TaWSe5 (C2/c)

TaWSe5 was built from TaWO5 (C2/c) by replacing O by Se.

The geometry is from r2SCAN (VASP, 520 eV cutoff) under symmetry constraints. Values from PBEsol (VASP), the machine-learned potential PET-OMAD-S and GAM (VASP) follow a separate relaxation.

Computing times, on virtual CPUs of a shared AMD EPYC server
Method | k-points | One run
r2SCAN (VASP) | 5×5×4 | 4.2 min on 8 CPUs
PBEsol (VASP) | 5×5×4 | 3.7 min on 4 CPUs
GAM (VASP) | 5×5×4 | 3.3 min on 6 CPUs
MS2 (VASP) | 5×5×4 | 5.6 min on 6 CPUs
PET-OMAD-S | n/a | under 1 s on 1 CPU
One run is the wall time to compute the 14-atom cell from scratch, at fixed geometry with those k-points, plus any analysis of its bands, orbitals and charges, which differs between methods.

A machine-learned potential finds that this structure, once disturbed, distorts and gains at least 67 meV per atom. GAM is a nonseparable gradient functional of the Minnesota family, made for molecules, including those with transition metals. The density of states is a broadened average over interpolated bands, and can be 20% or more from the value at the Fermi level itself.

data_TaWSe5
_symmetry_space_group_name_H-M 'C2/c'
_symmetry_Int_Tables_number 15
_cell_length_a 10.621
_cell_length_b 7.803
_cell_length_c 9.146
_cell_angle_alpha 90
_cell_angle_beta 112.84
_cell_angle_gamma 90
loop_
_atom_site_label
_atom_site_fract_x
_atom_site_fract_y
_atom_site_fract_z
Se1 0 0.1077 0.25
Se2 0.4682 0.1857 0.0255
Se3 0.2516 0.0517 0.6341
Ta1 0 0.4436 0.25
W1 0 0 0

Property | r2SCAN | PBEsol | PET-OMAD-S | GAM
Formation energy (eV/atom) | −0.204 | −0.130 | n/a | 0.325
Volume per atom (Å³) | 24.95 | 24.42 | 24.58 | 25.93
Density of states within 0.4 eV of E_F (states/eV per atom) | 0.58 | 0.63 | n/a | 0.65

It has no band gap in r2SCAN, and the states at the Fermi level are mainly W d and Se p. The hybrid HSE06 in the program VASP has no result, as it failed a test of convergence.

At 0 K, PET-OMAD-S finds it unstable, with imaginary vibration at the zone centre (down to 25i cm⁻¹).